Relaxed structures: CuCd6InO8

In CuCd6InO8, one Cd atom in 12 (site 3 of 3) was replaced by Na, Zn or Ga. All runs used one cell of 32 atoms, in which the atoms and the lattice relaxed.

CuCd6InO8 (P-42m), spin-polarized, relaxed in r2SCAN+D4:
{"group": "P-42m", "cell": {"a": 5.217, "c": 9.009}, "sites": [["Cd", "1b", 0.5, 0.5, 0.5], ["Cd", "1d", 0.5, 0.5, 0], ["Cd", "4m", 0, 0.5, 0.266], ["Cu", "1c", 0, 0, 0.5], ["In", "1a", 0, 0, 0], ["O", "4n", 0.2356, 0.2356, 0.3903], ["O", "4n", 0.2398, 0.2398, 0.8776]]}

CuCd6InO8 (P-42m), spin-polarized, relaxed in HSE06 (doubtful):
{"group": "P-42m", "cell": {"a": 5.156, "c": 9.384}, "sites": [["Cd", "1b", 0.5, 0.5, 0.5], ["Cd", "1d", 0.5, 0.5, 0], ["Cd", "4m", 0, 0.5, 0.2642], ["Cu", "1c", 0, 0, 0.5], ["In", "1a", 0, 0, 0], ["O", "4n", 0.2343, 0.2343, 0.3924], ["O", "4n", 0.2391, 0.2391, 0.8763]]}

Na substituting for Cd (site 3 of 3) in CuCd6InO8 (P-42m), 1 in 12, spin-polarized, relaxed in r2SCAN:
{"group": "I-4m2", "cell": {"a": 7.099, "c": 19.846}, "sites": [["Cd", "2c", 0, 0.5, 0.25], ["Cd", "4f", 0, 0.5, 0.5009], ["Cd", "16j", 0.2491, 0.2505, 0.3691], ["Cu", "4e", 0, 0, 0.2559], ["In", "2a", 0, 0, 0], ["In", "2b", 0, 0, 0.5], ["Na", "2d", 0, 0.5, 0.75], ["O", "8i", 0, 0.222, 0.6904], ["O", "8i", 0, 0.2328, 0.1924], ["O", "8i", 0, 0.2386, 0.939], ["O", "8i", 0, 0.2409, 0.4404]]}

Na substituting for Cd (site 3 of 3) in CuCd6InO8 (P-42m), 1 in 12, spin-polarized, relaxed in PBEsol:
{"group": "I-4m2", "cell": {"a": 7.104, "c": 19.59}, "sites": [["Cd", "2c", 0, 0.5, 0.25], ["Cd", "4f", 0, 0.5, 0.5015], ["Cd", "16j", 0.2487, 0.2502, 0.3686], ["Cu", "4e", 0, 0, 0.2546], ["In", "2a", 0, 0, 0], ["In", "2b", 0, 0, 0.5], ["Na", "2d", 0, 0.5, 0.75], ["O", "8i", 0, 0.223, 0.6906], ["O", "8i", 0, 0.2315, 0.1932], ["O", "8i", 0, 0.239, 0.9385], ["O", "8i", 0, 0.2423, 0.4402]]}

Na substituting for Cd (site 3 of 3) in CuCd6InO8 (P-42m), 1 in 12, spin-polarized, relaxed in r2SCAN+D4:
{"group": "I-4m2", "cell": {"a": 7.085, "c": 19.759}, "sites": [["Cd", "2c", 0, 0.5, 0.25], ["Cd", "4f", 0, 0.5, 0.5007], ["Cd", "16j", 0.2493, 0.2501, 0.369], ["Cu", "4e", 0, 0, 0.2556], ["In", "2a", 0, 0, 0], ["In", "2b", 0, 0, 0.5], ["Na", "2d", 0, 0.5, 0.75], ["O", "8i", 0, 0.2227, 0.6907], ["O", "8i", 0, 0.2329, 0.1924], ["O", "8i", 0, 0.2389, 0.9391], ["O", "8i", 0, 0.2408, 0.4402]]}

Na substituting for Cd (site 3 of 3) in CuCd6InO8 (P-42m), 1 in 12, spin-polarized, relaxed in HSE06:
{"group": "I-4m2", "cell": {"a": 7.09, "c": 19.988}, "sites": [["Cd", "2c", 0, 0.5, 0.25], ["Cd", "4f", 0, 0.5, 0.501], ["Cd", "16j", 0.2488, 0.2503, 0.3696], ["Cu", "4e", 0, 0, 0.2562], ["In", "2a", 0, 0, 0], ["In", "2b", 0, 0, 0.5], ["Na", "2d", 0, 0.5, 0.75], ["O", "8i", 0, 0.2204, 0.6896], ["O", "8i", 0, 0.2348, 0.1916], ["O", "8i", 0, 0.2383, 0.9392], ["O", "8i", 0, 0.2407, 0.4408]]}

Zn substituting for Cd (site 3 of 3) in CuCd6InO8 (P-42m), 1 in 12, spin-polarized, relaxed in r2SCAN:
{"group": "I-4m2", "cell": {"a": 7.243, "c": 18.553}, "sites": [["Cd", "2c", 0, 0.5, 0.25], ["Cd", "4f", 0, 0.5, 0.0045], ["Cd", "16j", 0.2451, 0.2519, 0.8647], ["Cu", "4e", 0, 0, 0.2593], ["In", "2a", 0, 0, 0], ["In", "2b", 0, 0, 0.5], ["O", "8i", 0, 0.2309, 0.1964], ["O", "8i", 0, 0.2355, 0.4354], ["O", "8i", 0, 0.243, 0.9397], ["O", "8i", 0, 0.257, 0.701], ["Zn", "2d", 0, 0.5, 0.75]]}

Zn substituting for Cd (site 3 of 3) in CuCd6InO8 (P-42m), 1 in 12, spin-polarized, relaxed in PBEsol:
{"group": "I-4m2", "cell": {"a": 7.16, "c": 18.828}, "sites": [["Cd", "2c", 0, 0.5, 0.25], ["Cd", "4f", 0, 0.5, 0.0037], ["Cd", "16j", 0.2459, 0.2508, 0.8651], ["Cu", "4e", 0, 0, 0.2606], ["In", "2a", 0, 0, 0], ["In", "2b", 0, 0, 0.5], ["O", "8i", 0, 0.2286, 0.1966], ["O", "8i", 0, 0.2368, 0.4356], ["O", "8i", 0, 0.2435, 0.9392], ["O", "8i", 0, 0.2573, 0.6998], ["Zn", "2d", 0, 0.5, 0.75]]}

Zn substituting for Cd (site 3 of 3) in CuCd6InO8 (P-42m), 1 in 12, spin-polarized, relaxed in r2SCAN+D4:
{"group": "I-4m2", "cell": {"a": 7.273, "c": 18.184}, "sites": [["Cd", "2c", 0, 0.5, 0.25], ["Cd", "4f", 0, 0.5, 0.0049], ["Cd", "16j", 0.2448, 0.2523, 0.8643], ["Cu", "4e", 0, 0, 0.2592], ["In", "2a", 0, 0, 0], ["In", "2b", 0, 0, 0.5], ["O", "8i", 0, 0.2312, 0.1967], ["O", "8i", 0, 0.2355, 0.435], ["O", "8i", 0, 0.2434, 0.9397], ["O", "8i", 0, 0.2566, 0.7018], ["Zn", "2d", 0, 0.5, 0.75]]}

Zn substituting for Cd (site 3 of 3) in CuCd6InO8 (P-42m), 1 in 12, spin-polarized, relaxed in HSE06:
{"group": "I-4m2", "cell": {"a": 7.21, "c": 18.814}, "sites": [["Cd", "2c", 0, 0.5, 0.25], ["Cd", "4f", 0, 0.5, 0.0039], ["Cd", "16j", 0.2455, 0.2517, 0.8656], ["Cu", "4e", 0, 0, 0.2567], ["In", "2a", 0, 0, 0], ["In", "2b", 0, 0, 0.5], ["O", "8i", 0, 0.2312, 0.1971], ["O", "8i", 0, 0.2353, 0.4351], ["O", "8i", 0, 0.2422, 0.939], ["O", "8i", 0, 0.2531, 0.7018], ["Zn", "2d", 0, 0.5, 0.75]]}

Ga substituting for Cd (site 3 of 3) in CuCd6InO8 (P-42m), 1 in 12, spin-polarized, relaxed in r2SCAN:
{"group": "I-4m2", "cell": {"a": 7.093, "c": 19.438}, "sites": [["Cd", "2c", 0, 0.5, 0.25], ["Cd", "4f", 0, 0.5, 0.0034], ["Cd", "16j", 0.2468, 0.2477, 0.8662], ["Cu", "4e", 0, 0, 0.2626], ["Ga", "2d", 0, 0.5, 0.75], ["In", "2a", 0, 0, 0], ["In", "2b", 0, 0, 0.5], ["O", "8i", 0, 0.2279, 0.1964], ["O", "8i", 0, 0.235, 0.4358], ["O", "8i", 0, 0.2426, 0.9396], ["O", "8i", 0, 0.2771, 0.6988]]}

Ga substituting for Cd (site 3 of 3) in CuCd6InO8 (P-42m), 1 in 12, spin-polarized, relaxed in PBEsol:
{"group": "I-4m2", "cell": {"a": 7.052, "c": 19.444}, "sites": [["Cd", "2c", 0, 0.5, 0.25], ["Cd", "4f", 0, 0.5, 0.0032], ["Cd", "16j", 0.2469, 0.2472, 0.1337], ["Cu", "4e", 0, 0, 0.2624], ["Ga", "2d", 0, 0.5, 0.75], ["In", "2a", 0, 0, 0], ["In", "2b", 0, 0, 0.5], ["O", "8i", 0, 0.2258, 0.1971], ["O", "8i", 0, 0.236, 0.4355], ["O", "8i", 0, 0.2435, 0.9392], ["O", "8i", 0, 0.274, 0.6989]]}

Ga substituting for Cd (site 3 of 3) in CuCd6InO8 (P-42m), 1 in 12, spin-polarized, relaxed in r2SCAN+D4:
{"group": "I-4m2", "cell": {"a": 7.072, "c": 19.361}, "sites": [["Cd", "2c", 0, 0.5, 0.25], ["Cd", "4f", 0, 0.5, 0.0033], ["Cd", "16j", 0.2469, 0.2471, 0.8661], ["Cu", "4e", 0, 0, 0.2641], ["Ga", "2d", 0, 0.5, 0.75], ["In", "2a", 0, 0, 0], ["In", "2b", 0, 0, 0.5], ["O", "8i", 0, 0.2269, 0.1969], ["O", "8i", 0, 0.2352, 0.4357], ["O", "8i", 0, 0.2427, 0.9395], ["O", "8i", 0, 0.2768, 0.6988]]}
